Relaxed structures: PdNi2Sn4

Hydrostatic pressure was applied to PdNi2Sn4. The atoms and the lattice relaxed at each pressure.

PdNi2Sn4 (R-3m), relaxed in HSE12:
{"group": "R-3m", "cell": {"a": 4.126, "c": 26.78}, "sites": [["Ni", "6c", 0, 0, 0.0991], ["Pd", "3a", 0, 0, 0], ["Sn", "6c", 0, 0, 0.2002], ["Sn", "6c", 0, 0, 0.3853]]}

PdNi2Sn4 (R-3m), relaxed in HSE06:
{"group": "R-3m", "cell": {"a": 4.138, "c": 26.815}, "sites": [["Ni", "6c", 0, 0, 0.099], ["Pd", "3a", 0, 0, 0], ["Sn", "6c", 0, 0, 0.2002], ["Sn", "6c", 0, 0, 0.3851]]}

PdNi2Sn4 (R-3m), at 4 GPa, relaxed in r2SCAN:
{"group": "R-3m", "cell": {"a": 4.106, "c": 26.524}, "sites": [["Ni", "6c", 0, 0, 0.0988], ["Pd", "3a", 0, 0, 0], ["Sn", "6c", 0, 0, 0.2004], ["Sn", "6c", 0, 0, 0.3851]]}

PdNi2Sn4 (R-3m), at 4 GPa, relaxed in PBEsol:
{"group": "R-3m", "cell": {"a": 4.087, "c": 26.387}, "sites": [["Ni", "6c", 0, 0, 0.0986], ["Pd", "3a", 0, 0, 0], ["Sn", "6c", 0, 0, 0.2005], ["Sn", "6c", 0, 0, 0.3845]]}

PdNi2Sn4 (R-3m), at 4 GPa, relaxed in HSE12:
{"group": "R-3m", "cell": {"a": 4.081, "c": 26.497}, "sites": [["Ni", "6c", 0, 0, 0.0991], ["Pd", "3a", 0, 0, 0], ["Sn", "6c", 0, 0, 0.2002], ["Sn", "6c", 0, 0, 0.3854]]}

PdNi2Sn4 (R-3m), at 4 GPa, relaxed in HSE06:
{"group": "R-3m", "cell": {"a": 4.092, "c": 26.529}, "sites": [["Ni", "6c", 0, 0, 0.099], ["Pd", "3a", 0, 0, 0], ["Sn", "6c", 0, 0, 0.2002], ["Sn", "6c", 0, 0, 0.3851]]}

PdNi2Sn4 (R-3m), at 8 GPa, relaxed in r2SCAN:
{"group": "R-3m", "cell": {"a": 4.067, "c": 26.28}, "sites": [["Ni", "6c", 0, 0, 0.0988], ["Pd", "3a", 0, 0, 0], ["Sn", "6c", 0, 0, 0.2004], ["Sn", "6c", 0, 0, 0.3852]]}

PdNi2Sn4 (R-3m), at 8 GPa, relaxed in PBEsol:
{"group": "R-3m", "cell": {"a": 4.048, "c": 26.15}, "sites": [["Ni", "6c", 0, 0, 0.0986], ["Pd", "3a", 0, 0, 0], ["Sn", "6c", 0, 0, 0.2004], ["Sn", "6c", 0, 0, 0.3846]]}

PdNi2Sn4 (R-3m), at 8 GPa, relaxed in HSE12:
{"group": "R-3m", "cell": {"a": 4.043, "c": 26.255}, "sites": [["Ni", "6c", 0, 0, 0.0991], ["Pd", "3a", 0, 0, 0], ["Sn", "6c", 0, 0, 0.2002], ["Sn", "6c", 0, 0, 0.3854]]}

PdNi2Sn4 (R-3m), at 8 GPa, relaxed in HSE06:
{"group": "R-3m", "cell": {"a": 4.053, "c": 26.283}, "sites": [["Ni", "6c", 0, 0, 0.099], ["Pd", "3a", 0, 0, 0], ["Sn", "6c", 0, 0, 0.2002], ["Sn", "6c", 0, 0, 0.3852]]}

PdNi2Sn4 (R-3m), at 12 GPa, relaxed in r2SCAN:
{"group": "R-3m", "cell": {"a": 4.032, "c": 26.066}, "sites": [["Ni", "6c", 0, 0, 0.0988], ["Pd", "3a", 0, 0, 0], ["Sn", "6c", 0, 0, 0.2003], ["Sn", "6c", 0, 0, 0.3852]]}

PdNi2Sn4 (R-3m), at 12 GPa, relaxed in PBEsol:
{"group": "R-3m", "cell": {"a": 4.014, "c": 25.943}, "sites": [["Ni", "6c", 0, 0, 0.0986], ["Pd", "3a", 0, 0, 0], ["Sn", "6c", 0, 0, 0.2004], ["Sn", "6c", 0, 0, 0.3847]]}

PdNi2Sn4 (R-3m), at 12 GPa, relaxed in HSE12:
{"group": "R-3m", "cell": {"a": 4.01, "c": 26.045}, "sites": [["Ni", "6c", 0, 0, 0.0991], ["Pd", "3a", 0, 0, 0], ["Sn", "6c", 0, 0, 0.2001], ["Sn", "6c", 0, 0, 0.3854]]}

PdNi2Sn4 (R-3m), at 12 GPa, relaxed in HSE06:
{"group": "R-3m", "cell": {"a": 4.018, "c": 26.07}, "sites": [["Ni", "6c", 0, 0, 0.099], ["Pd", "3a", 0, 0, 0], ["Sn", "6c", 0, 0, 0.2002], ["Sn", "6c", 0, 0, 0.3852]]}

PdNi2Sn4 (R-3m), at 16 GPa, relaxed in r2SCAN:
{"group": "R-3m", "cell": {"a": 4.001, "c": 25.876}, "sites": [["Ni", "6c", 0, 0, 0.0988], ["Pd", "3a", 0, 0, 0], ["Sn", "6c", 0, 0, 0.2003], ["Sn", "6c", 0, 0, 0.3853]]}

PdNi2Sn4 (R-3m), at 16 GPa, relaxed in PBEsol:
{"group": "R-3m", "cell": {"a": 3.984, "c": 25.76}, "sites": [["Ni", "6c", 0, 0, 0.0987], ["Pd", "3a", 0, 0, 0], ["Sn", "6c", 0, 0, 0.2003], ["Sn", "6c", 0, 0, 0.3848]]}

PdNi2Sn4 (R-3m), at 16 GPa, relaxed in HSE12:
{"group": "R-3m", "cell": {"a": 3.98, "c": 25.859}, "sites": [["Ni", "6c", 0, 0, 0.099], ["Pd", "3a", 0, 0, 0], ["Sn", "6c", 0, 0, 0.2001], ["Sn", "6c", 0, 0, 0.3854]]}

PdNi2Sn4 (R-3m), at 16 GPa, relaxed in HSE06:
{"group": "R-3m", "cell": {"a": 3.988, "c": 25.881}, "sites": [["Ni", "6c", 0, 0, 0.099], ["Pd", "3a", 0, 0, 0], ["Sn", "6c", 0, 0, 0.2002], ["Sn", "6c", 0, 0, 0.3853]]}
